Relaxed structures: MgZnO2

One point defect at a time was put into MgZnO2: Zn-on-Mg antisite; F interstitial. The perfect cell has 32 atoms. Its lattice was held, and the atoms relaxed.

A neutral Zn-on-Mg antisite in MgZnO2 (P-6m2), 32-atom cell, relaxed in PBEsol (Quantum ESPRESSO):
{"group": "P-6m2", "cell": {"a": 6.943, "c": 8.563}, "sites": [["Mg", "1b", 0, 0, 0.5], ["Mg", "3j", 0.5009, 0.0018, 0], ["Mg", "3k", 0.0003, 0.5001, 0.5], ["O", "1e", "2/3", "1/3", 0], ["O", "1f", "2/3", "1/3", 0.5], ["O", "2g", 0, 0, 0.2546], ["O", "3j", 0.1667, 0.3334, 0], ["O", "3k", 0.1671, 0.3343, 0.5], ["O", "6n", 0.5, 0, 0.2495], ["Zn", "1a", 0, 0, 0], ["Zn", "2i", "2/3", "1/3", 0.2504], ["Zn", "6n", 0.1664, 0.3328, 0.2503]]}

A neutral F interstitial in MgZnO2 (P-6m2), 32-atom cell, relaxed in PBEsol (Quantum ESPRESSO):
{"group": "P3m1", "cell": {"a": 6.943, "c": 8.563}, "sites": [["F", "1a", 0, 0, 0.1068], ["Mg", "1c", "2/3", "1/3", 0.4958], ["Mg", "1c", "2/3", "1/3", 0.9999], ["Mg", "3d", 0.1594, 0.3189, 0.0039], ["Mg", "3d", 0.1676, 0.3352, 0.5032], ["O", "1b", "1/3", "2/3", 0.514], ["O", "1b", "1/3", "2/3", 0.9987], ["O", "1c", "2/3", "1/3", 0.2516], ["O", "1c", "2/3", "1/3", 0.7369], ["O", "3d", 0.1652, 0.3303, 0.7514], ["O", "3d", 0.1732, 0.3465, 0.2585], ["O", "3d", 0.3315, 0.1657, 0.4991], ["O", "3d", 0.354, 0.177, 0.99], ["Zn", "1b", "1/3", "2/3", 0.2495], ["Zn", "1b", "1/3", "2/3", 0.758], ["Zn", "3d", 0.3287, 0.1644, 0.2486], ["Zn", "3d", 0.3371, 0.1685, 0.75]]}
